Relaxed structures: InAl4P5

Biaxial strain was applied to InAl4P5 in the (0001) plane. Positive strain is tensile. Indices refer to the conventional cell of the ordered crystal (R3m). On the cubic axes of the simpler crystal in which Al and In aren't told apart, (0001) is of the type {111}. The atoms and the rest of the lattice relaxed, so that the only stress is the imposed one.

InAl4P5 (R3m), relaxed in r2SCAN (VASP):
{"group": "R3m", "cell": {"a": 3.927, "c": 48.194}, "sites": [["Al", "3a", 0, 0, 0.2008], ["Al", "3a", 0, 0, 0.5992], ["Al", "3a", 0, 0, 0.8025], ["Al", "3a", 0, 0, 0.9976], ["In", "3a", 0, 0, 0.3995], ["P", "3a", 0, 0, 0.1516], ["P", "3a", 0, 0, 0.3466], ["P", "3a", 0, 0, 0.55], ["P", "3a", 0, 0, 0.7537], ["P", "3a", 0, 0, 0.9484]]}

InAl4P5 (R3m), relaxed in BLYP+D3(BJ) (SIESTA):
{"group": "R3m", "cell": {"a": 3.931, "c": 48.288}, "sites": [["Al", "3a", 0, 0, 0.0025], ["Al", "3a", 0, 0, 0.1973], ["Al", "3a", 0, 0, 0.4009], ["Al", "3a", 0, 0, 0.7991], ["In", "3a", 0, 0, 0.6006], ["P", "3a", 0, 0, 0.0517], ["P", "3a", 0, 0, 0.246], ["P", "3a", 0, 0, 0.45], ["P", "3a", 0, 0, 0.6536], ["P", "3a", 0, 0, 0.8483]]}

InAl4P5 (R3m), -0.5% biaxial strain in the (0001) plane, relaxed in r2SCAN (VASP):
{"group": "R3m", "cell": {"a": 3.908, "c": 48.319}, "sites": [["Al", "3a", 0, 0, 0.2007], ["Al", "3a", 0, 0, 0.5991], ["Al", "3a", 0, 0, 0.8024], ["Al", "3a", 0, 0, 0.9975], ["In", "3a", 0, 0, 0.3994], ["P", "3a", 0, 0, 0.1517], ["P", "3a", 0, 0, 0.3467], ["P", "3a", 0, 0, 0.5501], ["P", "3a", 0, 0, 0.7538], ["P", "3a", 0, 0, 0.9485]]}

InAl4P5 (R3m), -0.5% biaxial strain in the (0001) plane, relaxed in PBEsol (VASP):
{"group": "R3m", "cell": {"a": 3.905, "c": 48.25}, "sites": [["Al", "3a", 0, 0, 0.0023], ["Al", "3a", 0, 0, 0.1976], ["Al", "3a", 0, 0, 0.4008], ["Al", "3a", 0, 0, 0.7993], ["In", "3a", 0, 0, 0.6006], ["P", "3a", 0, 0, 0.0515], ["P", "3a", 0, 0, 0.2464], ["P", "3a", 0, 0, 0.4499], ["P", "3a", 0, 0, 0.6532], ["P", "3a", 0, 0, 0.8484]]}

InAl4P5 (R3m), -0.5% biaxial strain in the (0001) plane, relaxed in BLYP+D3(BJ) (SIESTA):
{"group": "R3m", "cell": {"a": 3.911, "c": 48.406}, "sites": [["Al", "3a", 0, 0, 0.2008], ["Al", "3a", 0, 0, 0.5991], ["Al", "3a", 0, 0, 0.8027], ["Al", "3a", 0, 0, 0.9974], ["In", "3a", 0, 0, 0.3993], ["P", "3a", 0, 0, 0.1518], ["P", "3a", 0, 0, 0.3464], ["P", "3a", 0, 0, 0.5501], ["P", "3a", 0, 0, 0.7541], ["P", "3a", 0, 0, 0.9484]]}

InAl4P5 (R3m), +0.5% biaxial strain in the (0001) plane, relaxed in r2SCAN (VASP):
{"group": "R3m", "cell": {"a": 3.947, "c": 48.071}, "sites": [["Al", "3a", 0, 0, 0.0023], ["Al", "3a", 0, 0, 0.1975], ["Al", "3a", 0, 0, 0.4007], ["Al", "3a", 0, 0, 0.7992], ["In", "3a", 0, 0, 0.6003], ["P", "3a", 0, 0, 0.0516], ["P", "3a", 0, 0, 0.2464], ["P", "3a", 0, 0, 0.45], ["P", "3a", 0, 0, 0.6534], ["P", "3a", 0, 0, 0.8485]]}

InAl4P5 (R3m), +0.5% biaxial strain in the (0001) plane, relaxed in PBEsol (VASP):
{"group": "R3m", "cell": {"a": 3.944, "c": 47.976}, "sites": [["Al", "3a", 0, 0, 0.0022], ["Al", "3a", 0, 0, 0.1975], ["Al", "3a", 0, 0, 0.4007], ["Al", "3a", 0, 0, 0.7991], ["In", "3a", 0, 0, 0.6004], ["P", "3a", 0, 0, 0.0516], ["P", "3a", 0, 0, 0.2465], ["P", "3a", 0, 0, 0.4501], ["P", "3a", 0, 0, 0.6533], ["P", "3a", 0, 0, 0.8486]]}

InAl4P5 (R3m), +0.5% biaxial strain in the (0001) plane, relaxed in BLYP+D3(BJ) (SIESTA):
{"group": "R3m", "cell": {"a": 3.951, "c": 48.172}, "sites": [["Al", "3a", 0, 0, 0.0025], ["Al", "3a", 0, 0, 0.1972], ["Al", "3a", 0, 0, 0.4008], ["Al", "3a", 0, 0, 0.7991], ["In", "3a", 0, 0, 0.6005], ["P", "3a", 0, 0, 0.0518], ["P", "3a", 0, 0, 0.2461], ["P", "3a", 0, 0, 0.4501], ["P", "3a", 0, 0, 0.6537], ["P", "3a", 0, 0, 0.8484]]}

InAl4P5 (R3m), +1% biaxial strain in the (0001) plane, relaxed in r2SCAN (VASP):
{"group": "R3m", "cell": {"a": 3.967, "c": 47.95}, "sites": [["Al", "3a", 0, 0, 0.2009], ["Al", "3a", 0, 0, 0.5993], ["Al", "3a", 0, 0, 0.8026], ["Al", "3a", 0, 0, 0.9978], ["In", "3a", 0, 0, 0.3998], ["P", "3a", 0, 0, 0.1514], ["P", "3a", 0, 0, 0.3465], ["P", "3a", 0, 0, 0.5499], ["P", "3a", 0, 0, 0.7535], ["P", "3a", 0, 0, 0.9483]]}

InAl4P5 (R3m), +1% biaxial strain in the (0001) plane, relaxed in PBEsol (VASP):
{"group": "R3m", "cell": {"a": 3.964, "c": 47.842}, "sites": [["Al", "3a", 0, 0, 0.0021], ["Al", "3a", 0, 0, 0.1975], ["Al", "3a", 0, 0, 0.4006], ["Al", "3a", 0, 0, 0.7991], ["In", "3a", 0, 0, 0.6002], ["P", "3a", 0, 0, 0.0517], ["P", "3a", 0, 0, 0.2466], ["P", "3a", 0, 0, 0.4502], ["P", "3a", 0, 0, 0.6534], ["P", "3a", 0, 0, 0.8487]]}

InAl4P5 (R3m), +1% biaxial strain in the (0001) plane, relaxed in BLYP+D3(BJ) (SIESTA):
{"group": "R3m", "cell": {"a": 3.97, "c": 48.057}, "sites": [["Al", "3a", 0, 0, 0.201], ["Al", "3a", 0, 0, 0.5993], ["Al", "3a", 0, 0, 0.8029], ["Al", "3a", 0, 0, 0.9976], ["In", "3a", 0, 0, 0.3996], ["P", "3a", 0, 0, 0.1515], ["P", "3a", 0, 0, 0.3462], ["P", "3a", 0, 0, 0.5499], ["P", "3a", 0, 0, 0.7538], ["P", "3a", 0, 0, 0.9482]]}

InAl4P5 (R3m), +1% biaxial strain in the (0001) plane, other dimensions held, relaxed in r2SCAN (VASP):
{"group": "R3m", "cell": {"a": 3.967, "c": 48.195}, "sites": [["Al", "3a", 0, 0, 0.2008], ["Al", "3a", 0, 0, 0.5993], ["Al", "3a", 0, 0, 0.8025], ["Al", "3a", 0, 0, 0.9977], ["In", "3a", 0, 0, 0.3997], ["P", "3a", 0, 0, 0.1515], ["P", "3a", 0, 0, 0.3466], ["P", "3a", 0, 0, 0.5499], ["P", "3a", 0, 0, 0.7536], ["P", "3a", 0, 0, 0.9484]]}

InAl4P5 (R3m), +1% biaxial strain in the (0001) plane, other dimensions held, relaxed in PBEsol (VASP):
{"group": "R3m", "cell": {"a": 3.964, "c": 48.112}, "sites": [["Al", "3a", 0, 0, 0.0021], ["Al", "3a", 0, 0, 0.1975], ["Al", "3a", 0, 0, 0.4007], ["Al", "3a", 0, 0, 0.7991], ["In", "3a", 0, 0, 0.6003], ["P", "3a", 0, 0, 0.0516], ["P", "3a", 0, 0, 0.2466], ["P", "3a", 0, 0, 0.4501], ["P", "3a", 0, 0, 0.6533], ["P", "3a", 0, 0, 0.8486]]}

InAl4P5 (R3m), +1% biaxial strain in the (0001) plane, other dimensions held, relaxed in BLYP+D3(BJ) (SIESTA):
{"group": "R3m", "cell": {"a": 3.97, "c": 48.288}, "sites": [["Al", "3a", 0, 0, 0.2009], ["Al", "3a", 0, 0, 0.5992], ["Al", "3a", 0, 0, 0.8028], ["Al", "3a", 0, 0, 0.9976], ["In", "3a", 0, 0, 0.3996], ["P", "3a", 0, 0, 0.1516], ["P", "3a", 0, 0, 0.3463], ["P", "3a", 0, 0, 0.5499], ["P", "3a", 0, 0, 0.7539], ["P", "3a", 0, 0, 0.9482]]}
